Relaxed structures: Y2Hf2N3

Films of Y2Hf2N3 with (001) faces were cut to different thicknesses. Each has the bulk's composition, and bare surfaces. Indices refer to the conventional cell of the ordered crystal (C2/m). The in-plane lattice was held at the bulk's, and all atoms relaxed.

The (001) surface of Y2Hf2N3 (C2/m), 5.5 Å film, relaxed in r2SCAN:
7
Lattice="5.9745 0.0066 0 -0.9534 3.2312 0 0 0 16.8251" pbc="T T F"
Hf 2.471 0.729 6.613
N 3.206 2.702 6.998
Y 5.381 1.588 7.504
N 1.468 0.433 8.413
Y 2.577 2.517 9.321
N 4.752 1.402 9.827
Hf 0.466 0.137 10.212

The (001) surface of Y2Hf2N3 (C2/m), 5.5 Å film, relaxed in PBEsol:
7
Lattice="5.906 -0.0001 0 -0.9461 3.2064 0 0 0 16.8251" pbc="T T F"
Hf 2.456 0.725 6.617
N 3.187 2.683 6.981
Y 5.324 1.571 7.538
N 1.451 0.428 8.413
Y 2.538 2.492 9.287
N 4.675 1.379 9.844
Hf 0.446 0.132 10.208

The (001) surface of Y2Hf2N3 (C2/m), 10.9 Å film, relaxed in r2SCAN:
14
Lattice="5.9745 0.0066 0 -0.9534 3.2312 0 0 0 22.2957" pbc="T T F"
Hf 2.419 0.714 6.607
N 3.155 2.687 6.983
Y 5.319 1.569 7.567
N 1.413 0.417 8.361
Y 2.461 2.482 9.317
N 4.585 1.353 9.82
Hf 0.39 0.115 10.312
Hf 4.015 1.185 11.983
N 4.841 3.185 12.475
Y 0.991 2.049 12.979
N 2.992 0.883 13.934
Y 4.108 2.968 14.729
N 0.296 1.844 15.313
Hf 1.986 0.586 15.689

The (001) surface of Y2Hf2N3 (C2/m), 10.9 Å film, relaxed in PBEsol:
14
Lattice="5.906 -0.0001 0 -0.9461 3.2064 0 0 0 22.2957" pbc="T T F"
Hf 2.427 0.716 6.615
N 3.156 2.674 6.986
Y 5.288 1.56 7.61
N 1.426 0.421 8.373
Y 2.45 2.466 9.29
N 4.545 1.341 9.835
Hf 0.401 0.118 10.321
Hf 3.952 1.166 11.975
N 4.768 3.15 12.461
Y 0.957 2.025 13.005
N 2.927 0.864 13.923
Y 4.025 2.93 14.686
N 0.251 1.817 15.31
Hf 1.926 0.568 15.681

The (001) surface of Y2Hf2N3 (C2/m), 16.4 Å film, relaxed in r2SCAN:
21
Lattice="5.9745 0.0066 0 -0.9534 3.2312 0 0 0 27.7664" pbc="T T F"
Hf 2.398 0.708 6.597
N 3.137 2.682 6.971
Y 5.297 1.563 7.558
N 1.39 0.41 8.352
Y 2.437 2.475 9.303
N 4.568 1.348 9.815
Hf 0.364 0.107 10.311
Hf 3.952 1.166 11.98
N 4.792 3.17 12.449
Y 0.927 2.03 13.048
N 2.937 0.867 13.883
Y 3.993 2.935 14.718
N 0.128 1.794 15.318
Hf 1.922 0.567 15.787
Hf -0.465 1.619 17.455
N 1.306 0.385 17.951
Y 2.483 2.489 18.464
N 4.483 1.323 19.415
Y 0.576 0.17 20.208
N 1.784 2.283 20.795
Hf 3.475 1.025 21.169

The (001) surface of Y2Hf2N3 (C2/m), 16.4 Å film, relaxed in PBEsol:
21
Lattice="5.906 -0.0001 0 -0.9461 3.2064 0 0 0 27.7664" pbc="T T F"
Hf 2.428 0.716 6.614
N 3.157 2.674 6.979
Y 5.289 1.561 7.608
N 1.425 0.42 8.37
Y 2.452 2.466 9.284
N 4.549 1.342 9.836
Hf 0.397 0.117 10.326
Hf 3.915 1.155 11.975
N 4.741 3.142 12.45
Y 0.917 2.013 13.082
N 2.902 0.856 13.883
Y 3.941 2.906 14.685
N 0.117 1.777 15.317
Hf 1.89 0.558 15.791
Hf 5.407 1.595 17.441
N 1.256 0.371 17.931
Y 2.406 2.453 18.482
N 4.379 1.292 19.396
Y 0.515 0.152 20.159
N 1.701 2.245 20.788
Hf 3.376 0.996 21.152
